Relaxed structures: Ba19LaAu8Bi4

A second La atom was put on Ba sites at different distances from the first, in La-doped Ba5Au2Bi. All runs used one cell of 32 atoms, in which the atoms and the lattice relaxed.

Ba19LaAu8Bi4 (C2/m), relaxed in r2SCAN:
{"group": "C2/m", "cell": {"a": 12.823, "b": 15.34, "c": 12.771, "beta": 90.05}, "sites": [["Au", "4i", 0.111, 0, 0.237], ["Au", "4i", 0.1154, 0.5, 0.7519], ["Au", "4i", 0.2382, 0, 0.8882], ["Au", "4i", 0.2491, 0, 0.6159], ["Ba", "2b", 0, 0.5, 0], ["Ba", "2c", 0, 0, 0.5], ["Ba", "2d", 0, 0.5, 0.5], ["Ba", "8j", 0.0851, 0.1397, 0.7516], ["Ba", "8j", 0.0878, 0.3612, 0.2496], ["Ba", "8j", 0.2481, 0.1392, 0.0847], ["Ba", "8j", 0.2489, 0.1387, 0.4122], ["Bi", "4g", 0, 0.2451, 0], ["Bi", "4h", 0, 0.2505, 0.5], ["La", "2a", 0, 0, 0]]}

Ba19LaAu8Bi4 (C2/m), relaxed in PBEsol:
{"group": "C2/m", "cell": {"a": 12.551, "b": 15.033, "c": 12.51, "beta": 90.04}, "sites": [["Au", "4i", 0.1155, 0, 0.2376], ["Au", "4i", 0.1198, 0.5, 0.752], ["Au", "4i", 0.2388, 0, 0.8839], ["Au", "4i", 0.2489, 0, 0.6202], ["Ba", "2b", 0, 0.5, 0], ["Ba", "2c", 0, 0, 0.5], ["Ba", "2d", 0, 0.5, 0.5], ["Ba", "8j", 0.0842, 0.1404, 0.751], ["Ba", "8j", 0.0873, 0.3607, 0.2494], ["Ba", "8j", 0.2489, 0.1402, 0.084], ["Ba", "8j", 0.249, 0.1392, 0.4126], ["Bi", "4g", 0, 0.2446, 0], ["Bi", "4h", 0, 0.2507, 0.5], ["La", "2a", 0, 0, 0]]}

Ba9LaAu4Bi2 (P1), close pair, relaxed in r2SCAN:
32
Lattice="-4.5109 4.4908 -7.7103 4.4709 -4.4764 -7.6783 -9.0177 -9.0031 -0.0152" pbc="T T T"
Ba -4.569 -4.501 -15.369
Ba -6.131 -7.579 -13.278
Ba -2.991 -1.432 -13.233
Bi -4.537 -4.49 -11.543
Bi -0.12 0.049 -11.409
Ba -3.093 -7.529 -9.858
Ba -5.942 -1.389 -9.874
Ba -6.048 -10.492 -9.835
Ba -7.574 -5.954 -9.801
Ba -1.525 -2.995 -9.787
La -3.017 1.477 -9.684
Au -10.46 -5.73 -7.811
Au -5.54 1.395 -7.814
Au -3.425 -10.335 -7.726
Au -5.736 -7.825 -7.668
Au -1.234 -5.709 -7.668
Ba -4.526 -4.469 -7.666
Au 1.308 -3.377 -7.713
Au -7.815 -3.256 -7.696
Au -3.267 -1.047 -7.742
Ba -9.003 -9.001 -7.637
Ba -3.067 -7.54 -5.552
Ba -7.58 -5.948 -5.565
Ba -5.956 -1.39 -5.615
Ba -5.985 -10.581 -5.513
Ba -1.446 -3.029 -5.516
Ba -3.069 1.55 -5.53
Bi -4.532 -4.495 -3.878
Bi 0.04 -0.085 -3.752
Ba -5.985 -7.536 -2.178
Ba -3.059 -1.525 -2.183
La -0.016 -0.051 -0.352

Ba9LaAu4Bi2 (P1), close pair, relaxed in PBEsol:
32
Lattice="-4.4272 4.3957 -7.5061 4.3897 -4.4042 -7.4892 -8.8473 -8.8304 -0.0271" pbc="T T T"
Ba -4.48 -4.442 -14.993
Ba -5.981 -7.431 -12.92
Ba -2.972 -1.445 -12.878
Bi -4.451 -4.431 -11.262
Bi -0.116 0.027 -11.205
Ba -5.923 -10.318 -9.618
Ba -3.025 -7.402 -9.623
Ba -7.432 -5.861 -9.59
Ba -1.49 -2.962 -9.581
Ba -5.834 -1.376 -9.641
La -2.955 1.479 -9.467
Au -10.205 -5.6 -7.598
Au -3.225 -1.009 -7.574
Au -5.407 1.324 -7.592
Au -3.387 -10.11 -7.521
Ba -8.837 -8.853 -7.513
Au -5.603 -7.722 -7.501
Au -1.179 -5.577 -7.486
Ba -4.449 -4.402 -7.501
Au 1.24 -3.343 -7.515
Au -7.703 -3.247 -7.511
Ba -5.841 -1.381 -5.472
Ba -5.901 -10.343 -5.377
Ba -3.007 -7.399 -5.411
Ba -7.437 -5.869 -5.426
Ba -1.436 -2.97 -5.387
Ba -2.973 1.487 -5.365
Bi -4.447 -4.41 -3.789
Bi 0.037 -0.101 -3.608
Ba -5.884 -7.387 -2.126
Ba -2.982 -1.495 -2.124
La -0.024 -0.026 -0.156

Ba9LaAu4Bi2 (C2/m), middle pair, relaxed in r2SCAN:
{"group": "C2/m", "cell": {"a": 12.805, "b": 15.198, "c": 12.757, "beta": 90.0}, "sites": [["Au", "4i", 0.1085, 0, 0.7658], ["Au", "4i", 0.1085, 0.5, 0.2342], ["Au", "4i", 0.2499, 0.5, 0.8918], ["Au", "4i", 0.25, 0.5, 0.6135], ["Ba", "2c", 0, 0, 0.5], ["Ba", "2d", 0, 0.5, 0.5], ["Ba", "8j", 0.087, 0.361, 0.7522], ["Ba", "8j", 0.0871, 0.1389, 0.2478], ["Ba", "8j", 0.25, 0.362, 0.41], ["Ba", "8j", 0.25, 0.1395, 0.9158], ["Bi", "4g", 0, 0.25, 0], ["Bi", "4h", 0, 0.25, 0.5], ["La", "2a", 0, 0, 0], ["La", "2b", 0, 0.5, 0]]}

Ba9LaAu4Bi2 (C2/m), middle pair, relaxed in PBEsol:
{"group": "C2/m", "cell": {"a": 12.549, "b": 14.874, "c": 12.496, "beta": 90.01}, "sites": [["Au", "4i", 0.1126, 0, 0.7651], ["Au", "4i", 0.1126, 0.5, 0.2349], ["Au", "4i", 0.25, 0.5, 0.6173], ["Au", "4i", 0.25, 0.5, 0.8878], ["Ba", "2c", 0, 0, 0.5], ["Ba", "2d", 0, 0.5, 0.5], ["Ba", "8j", 0.0867, 0.3602, 0.7519], ["Ba", "8j", 0.0867, 0.1398, 0.2482], ["Ba", "8j", 0.25, 0.1408, 0.9167], ["Ba", "8j", 0.25, 0.3614, 0.4097], ["Bi", "4g", 0, 0.25, 0], ["Bi", "4h", 0, 0.25, 0.5], ["La", "2a", 0, 0, 0], ["La", "2b", 0, 0.5, 0]]}

Ba9LaAu4Bi2 (C2/m), far pair, relaxed in r2SCAN:
{"group": "C2/m", "cell": {"a": 12.785, "b": 15.147, "c": 9.047, "beta": 134.91}, "sites": [["Au", "4i", 0.1305, 0, 0.782], ["Au", "4i", 0.1514, 0.5, 0.5211], ["Ba", "2b", 0, 0.5, 0], ["Ba", "8j", 0.1621, 0.1388, 0.4985], ["Ba", "8j", 0.1637, 0.3611, 0.8257], ["Bi", "4g", 0, 0.2437, 0], ["La", "2a", 0, 0, 0]]}

Ba9LaAu4Bi2 (C2/m), far pair, relaxed in PBEsol:
{"group": "C2/m", "cell": {"a": 12.524, "b": 14.825, "c": 8.862, "beta": 134.91}, "sites": [["Au", "4i", 0.1276, 0, 0.7745], ["Au", "4i", 0.1468, 0.5, 0.5196], ["Ba", "2b", 0, 0.5, 0], ["Ba", "8j", 0.163, 0.1398, 0.5], ["Ba", "8j", 0.1632, 0.3601, 0.8263], ["Bi", "4g", 0, 0.2432, 0], ["La", "2a", 0, 0, 0]]}
